Relaxed structures: Fe5Si3

In Fe5Si3, one Fe atom in 20 (15-fold site) was replaced by Al, Mo or Pt. All runs used one cell of 32 atoms, in which the atoms and the lattice relaxed.

Fe5Si3 (P63/mcm), spin-polarized, relaxed in r2SCAN+rVV10:
{"group": "P6_3/mcm", "cell": {"a": 6.696, "c": 4.648}, "sites": [["Fe", "4d", "1/3", "2/3", 0], ["Fe", "6g", 0, 0.2368, 0.25], ["Si", "6g", 0, 0.3967, 0.75]]}

Fe5Si3 (P63/mcm), spin-polarized, relaxed in HSE06:
{"group": "P6_3/mcm", "cell": {"a": 6.782, "c": 4.718}, "sites": [["Fe", "4d", "1/3", "2/3", 0], ["Fe", "6g", 0, 0.2358, 0.25], ["Si", "6g", 0, 0.397, 0.75]]}

Al substituting for Fe (15-fold site) in Fe5Si3 (P63/mcm), 1 in 20, spin-polarized, relaxed in r2SCAN:
{"group": "Amm2", "cell": {"a": 9.301, "b": 11.715, "c": 6.681}, "sites": [["Al", "2b", 0.5, 0, 0.2074], ["Fe", "2a", 0, 0, 0.2378], ["Fe", "4c", 0.2488, 0, 0.7637], ["Fe", "4d", 0, 0.1186, 0.8821], ["Fe", "4e", 0.5, 0.1224, 0.8875], ["Fe", "8f", 0.1247, 0.1674, 0.5017], ["Fe", "8f", 0.2541, 0.1203, 0.1197], ["Fe", "8f", 0.3751, 0.1621, 0.4955], ["Si", "2a", 0, 0, 0.604], ["Si", "2b", 0.5, 0, 0.6147], ["Si", "4c", 0.24, 0, 0.3986], ["Si", "4d", 0, 0.1978, 0.199], ["Si", "4e", 0.5, 0.2093, 0.1993], ["Si", "8f", 0.2496, 0.1982, 0.8019]]}

Al substituting for Fe (15-fold site) in Fe5Si3 (P63/mcm), 1 in 20, spin-polarized, relaxed in PBEsol:
{"group": "Amm2", "cell": {"a": 9.237, "b": 11.599, "c": 6.578}, "sites": [["Al", "2b", 0.5, 0, 0.1817], ["Fe", "2a", 0, 0, 0.2383], ["Fe", "4c", 0.2518, 0, 0.7657], ["Fe", "4d", 0, 0.1198, 0.883], ["Fe", "4e", 0.5, 0.1244, 0.8803], ["Fe", "8f", 0.1246, "1/6", 0.5027], ["Fe", "8f", 0.2511, 0.1214, 0.1246], ["Fe", "8f", 0.3749, 0.1627, 0.4959], ["Si", "2a", 0, 0, 0.6082], ["Si", "2b", 0.5, 0, 0.6103], ["Si", "4c", 0.2419, 0, 0.3985], ["Si", "4d", 0, 0.1977, 0.1999], ["Si", "4e", 0.5, 0.2074, 0.1975], ["Si", "8f", 0.2503, 0.1972, 0.8048]]}

Al substituting for Fe (15-fold site) in Fe5Si3 (P63/mcm), 1 in 20, spin-polarized, relaxed in r2SCAN+rVV10:
{"group": "Amm2", "cell": {"a": 9.277, "b": 11.691, "c": 6.667}, "sites": [["Al", "2b", 0.5, 0, 0.2068], ["Fe", "2a", 0, 0, 0.2375], ["Fe", "4c", 0.2489, 0, 0.7641], ["Fe", "4d", 0, 0.1185, 0.8822], ["Fe", "4e", 0.5, 0.1223, 0.8874], ["Fe", "8f", 0.1248, 0.1674, 0.5017], ["Fe", "8f", 0.2539, 0.1202, 0.1197], ["Fe", "8f", 0.3751, 0.1621, 0.4956], ["Si", "2a", 0, 0, 0.604], ["Si", "2b", 0.5, 0, 0.6145], ["Si", "4c", 0.2402, 0, 0.3987], ["Si", "4d", 0, 0.1978, 0.199], ["Si", "4e", 0.5, 0.2092, 0.1992], ["Si", "8f", 0.2497, 0.1982, 0.802]]}

Al substituting for Fe (15-fold site) in Fe5Si3 (P63/mcm), 1 in 20, spin-polarized, relaxed in HSE06:
{"group": "Amm2", "cell": {"a": 9.403, "b": 11.845, "c": 6.802}, "sites": [["Al", "2b", 0.5, 0, 0.216], ["Fe", "2a", 0, 0, 0.2348], ["Fe", "4c", 0.2501, 0, 0.764], ["Fe", "4d", 0, 0.1173, 0.8833], ["Fe", "4e", 0.5, 0.1193, 0.8905], ["Fe", "8f", 0.125, 0.1667, 0.5006], ["Fe", "8f", 0.255, 0.1187, 0.1175], ["Fe", "8f", 0.3749, 0.1634, 0.4968], ["Si", "2a", 0, 0, 0.6032], ["Si", "2b", 0.5, 0, 0.6118], ["Si", "4c", 0.2409, 0, 0.3978], ["Si", "4d", 0, 0.1986, 0.1988], ["Si", "4e", 0.5, 0.2086, 0.2004], ["Si", "8f", 0.2472, 0.1993, 0.8013]]}

Mo substituting for Fe (15-fold site) in Fe5Si3 (P63/mcm), 1 in 20, spin-polarized, relaxed in r2SCAN (doubtful: the cells may differ in a second way, such as a distortion that only some of them made, so their differences needn't come from the stated change):
{"group": "Amm2", "cell": {"a": 9.329, "b": 11.963, "c": 6.638}, "sites": [["Fe", "2a", 0, 0, 0.1988], ["Fe", "4c", 0.2527, 0, 0.8013], ["Fe", "4d", 0, 0.121, 0.8842], ["Fe", "4e", 0.5, 0.1215, 0.8808], ["Fe", "8f", 0.1249, 0.1616, 0.4995], ["Fe", "8f", 0.2469, 0.1225, 0.1141], ["Fe", "8f", 0.3745, 0.1629, 0.5006], ["Mo", "2b", 0.5, 0, 0.2198], ["Si", "2a", 0, 0, 0.6046], ["Si", "2b", 0.5, 0, 0.6061], ["Si", "4c", 0.25, 0, 0.3948], ["Si", "4d", 0, 0.205, 0.1984], ["Si", "4e", 0.5, 0.2063, 0.1965], ["Si", "8f", 0.2498, 0.2039, 0.8005]]}

Mo substituting for Fe (15-fold site) in Fe5Si3 (P63/mcm), 1 in 20, spin-polarized, relaxed in PBEsol:
{"group": "Amm2", "cell": {"a": 9.254, "b": 11.568, "c": 6.609}, "sites": [["Fe", "2a", 0, 0, 0.2384], ["Fe", "4c", 0.2502, 0, 0.7659], ["Fe", "4d", 0, 0.1198, 0.8814], ["Fe", "4e", 0.5, 0.1201, 0.8818], ["Fe", "8f", 0.1243, 0.1668, 0.5012], ["Fe", "8f", 0.2497, 0.1217, 0.1205], ["Fe", "8f", 0.3739, 0.1644, 0.4964], ["Mo", "2b", 0.5, 0, 0.2209], ["Si", "2a", 0, 0, 0.6066], ["Si", "2b", 0.5, 0, 0.6096], ["Si", "4c", 0.2439, 0, 0.3965], ["Si", "4d", 0, 0.1976, 0.1985], ["Si", "4e", 0.5, 0.2073, 0.1967], ["Si", "8f", 0.2499, 0.1974, 0.8027]]}

Mo substituting for Fe (15-fold site) in Fe5Si3 (P63/mcm), 1 in 20, spin-polarized, relaxed in r2SCAN+rVV10 (doubtful: the cells may differ in a second way, such as a distortion that only some of them made, so their differences needn't come from the stated change):
{"group": "Amm2", "cell": {"a": 9.306, "b": 11.935, "c": 6.623}, "sites": [["Fe", "2a", 0, 0, 0.1999], ["Fe", "4c", 0.2527, 0, 0.8018], ["Fe", "4d", 0, 0.121, 0.884], ["Fe", "4e", 0.5, 0.1214, 0.8807], ["Fe", "8f", 0.1249, 0.1618, 0.4996], ["Fe", "8f", 0.247, 0.1225, 0.1142], ["Fe", "8f", 0.3745, 0.1628, 0.5004], ["Mo", "2b", 0.5, 0, 0.2192], ["Si", "2a", 0, 0, 0.6044], ["Si", "2b", 0.5, 0, 0.6059], ["Si", "4c", 0.2497, 0, 0.3948], ["Si", "4d", 0, 0.2046, 0.1984], ["Si", "4e", 0.5, 0.2064, 0.1964], ["Si", "8f", 0.2498, 0.2039, 0.8004]]}

Pt substituting for Fe (15-fold site) in Fe5Si3 (P63/mcm), 1 in 20, spin-polarized, relaxed in r2SCAN:
{"group": "Amm2", "cell": {"a": 9.349, "b": 11.673, "c": 6.73}, "sites": [["Fe", "2a", 0, 0, 0.2376], ["Fe", "4c", 0.2513, 0, 0.7598], ["Fe", "4d", 0, 0.1179, 0.8836], ["Fe", "4e", 0.5, 0.118, 0.8816], ["Fe", "8f", 0.1245, 0.1668, 0.5005], ["Fe", "8f", 0.2453, 0.1193, 0.1175], ["Fe", "8f", 0.374, 0.1666, 0.4988], ["Pt", "2b", 0.5, 0, 0.2359], ["Si", "2a", 0, 0, 0.6046], ["Si", "2b", 0.5, 0, 0.6086], ["Si", "4c", 0.2446, 0, 0.3979], ["Si", "4d", 0, 0.1991, 0.1999], ["Si", "4e", 0.5, 0.2049, 0.1979], ["Si", "8f", 0.2489, 0.1982, 0.8011]]}

Pt substituting for Fe (15-fold site) in Fe5Si3 (P63/mcm), 1 in 20, spin-polarized, relaxed in PBEsol:
{"group": "Amm2", "cell": {"a": 9.279, "b": 11.533, "c": 6.637}, "sites": [["Fe", "2a", 0, 0, 0.24], ["Fe", "4c", 0.2492, 0, 0.7588], ["Fe", "4d", 0, 0.1193, 0.8806], ["Fe", "4e", 0.5, 0.1201, 0.8817], ["Fe", "8f", 0.1242, 0.1676, 0.5008], ["Fe", "8f", 0.2461, 0.12, 0.1194], ["Fe", "8f", 0.3739, 0.1658, 0.4986], ["Pt", "2b", 0.5, 0, 0.2299], ["Si", "2a", 0, 0, 0.6058], ["Si", "2b", 0.5, 0, 0.6112], ["Si", "4c", 0.2423, 0, 0.3973], ["Si", "4d", 0, 0.1975, 0.1982], ["Si", "4e", 0.5, 0.2059, 0.1982], ["Si", "8f", 0.2495, 0.1974, 0.8021]]}

Pt substituting for Fe (15-fold site) in Fe5Si3 (P63/mcm), 1 in 20, spin-polarized, relaxed in r2SCAN+rVV10:
{"group": "Amm2", "cell": {"a": 9.324, "b": 11.65, "c": 6.714}, "sites": [["Fe", "2a", 0, 0, 0.2373], ["Fe", "4c", 0.2511, 0, 0.7603], ["Fe", "4d", 0, 0.1178, 0.8839], ["Fe", "4e", 0.5, 0.118, 0.8818], ["Fe", "8f", 0.1245, 0.1668, 0.5005], ["Fe", "8f", 0.2455, 0.1191, 0.1173], ["Fe", "8f", 0.3741, 0.1665, 0.4987], ["Pt", "2b", 0.5, 0, 0.2355], ["Si", "2a", 0, 0, 0.6047], ["Si", "2b", 0.5, 0, 0.6087], ["Si", "4c", 0.2445, 0, 0.3979], ["Si", "4d", 0, 0.1991, 0.2], ["Si", "4e", 0.5, 0.205, 0.1979], ["Si", "8f", 0.249, 0.1982, 0.801]]}

Pt substituting for Fe (15-fold site) in Fe5Si3 (P63/mcm), 1 in 20, spin-polarized, relaxed in HSE06:
{"group": "Amm2", "cell": {"a": 9.464, "b": 11.794, "c": 6.835}, "sites": [["Fe", "2b", 0.5, 0, 0.2305], ["Fe", "4c", 0.2494, 0, 0.7603], ["Fe", "4d", 0, 0.1151, 0.8863], ["Fe", "4e", 0.5, 0.1182, 0.8808], ["Fe", "8f", 0.1263, 0.1683, 0.5001], ["Fe", "8f", 0.2525, 0.1174, 0.1165], ["Fe", "8f", 0.3748, 0.1667, 0.4986], ["Pt", "2a", 0, 0, 0.2495], ["Si", "2a", 0, 0, 0.6108], ["Si", "2b", 0.5, 0, 0.6026], ["Si", "4c", 0.2564, 0, 0.3966], ["Si", "4d", 0, 0.203, 0.2012], ["Si", "4e", 0.5, 0.1988, 0.1967], ["Si", "8f", 0.2535, 0.1977, 0.8005]]}
